SmLa2O4Br (P4/mmm)

This crystal was modelled from SmBi2O4Br (P4/mmm) by replacing Bi by La.

Structure relaxed by PBEsol in a DFT program. Relaxed separately: the hybrid HSE06 and the machine-learned potential MACE-MPA-0.

Computing times, on virtual CPUs of a shared Intel Xeon server
Method | k-points | One run
PBEsol | 10×10×4 | 75 s on 6 CPUs
r2SCAN | 10×10×4 | 46 s on 16 CPUs
HISS | 6×6×3 | 3.4 min on 12 CPUs
HSE06 | 8×8×3 | 7.8 min on 16 CPUs
MACE-MPA-0 | n/a | 1.6 s on 1 CPU
One run is the wall time to compute the 8-atom cell from scratch, at fixed geometry with those k-points, plus any analysis of its bands, orbitals and charges, which differs between methods.

The formation energy's elemental references include the Br2 molecule. PBEsol: Without U the 4f levels lie too near the Fermi level. HSE06: An open 4f shell can settle in one of several states, which need not be the lowest. HSE06 tends to make a metal's bands too wide and its moments too large, so a GGA is often nearer to measurement. The density of states is a broadened average over interpolated bands, and can be 20% or more from the value at the Fermi level itself. Bulk SmLa2O4Br was computed with parallel spins. At its relaxed geometry under PBEsol, the lower of two antiparallel starts ends within 15 meV per magnetic atom, so the true order is left open.

The crystal is tetragonal (P4/mmm). Its primitive cell in extended XYZ format, in Å:
8
Lattice="4.0091 0 0 0 4.0091 0 0 0 9.2947" pbc="T T T"
O 0 2.005 1.399
O 0 2.005 7.896
O 2.005 0 1.399
O 2.005 0 7.896
Br 0 0 4.647
Sm 0 0 0
La 2.005 2.005 2.45
La 2.005 2.005 6.845

Property | Method and value
Formation energy (eV/atom) | PBEsol gives −3.181, MACE-MPA-0 gives −3.392
Spin moment per atom (μB) | PBEsol gives 0.62, HSE06 gives 0.62
Volume per atom (Å³) | PBEsol gives 18.67, HSE06 gives 19.42, MACE-MPA-0 gives 19.62
Bulk modulus (GPa) | PBEsol gives 58, MACE-MPA-0 gives 55
Density of states at E_F (states/eV per atom) | PBEsol gives 0.76, HSE06 gives 0.35

It has no band gap in PBEsol, and the states at the Fermi level are mainly Sm f. It has none in HSE06 either.

At 0 K, PBEsol finds no imaginary vibration at the zone centre, though MACE-MPA-0 finds it unstable, with imaginary vibration in a supercell of 32 atoms (down to 28i cm⁻¹).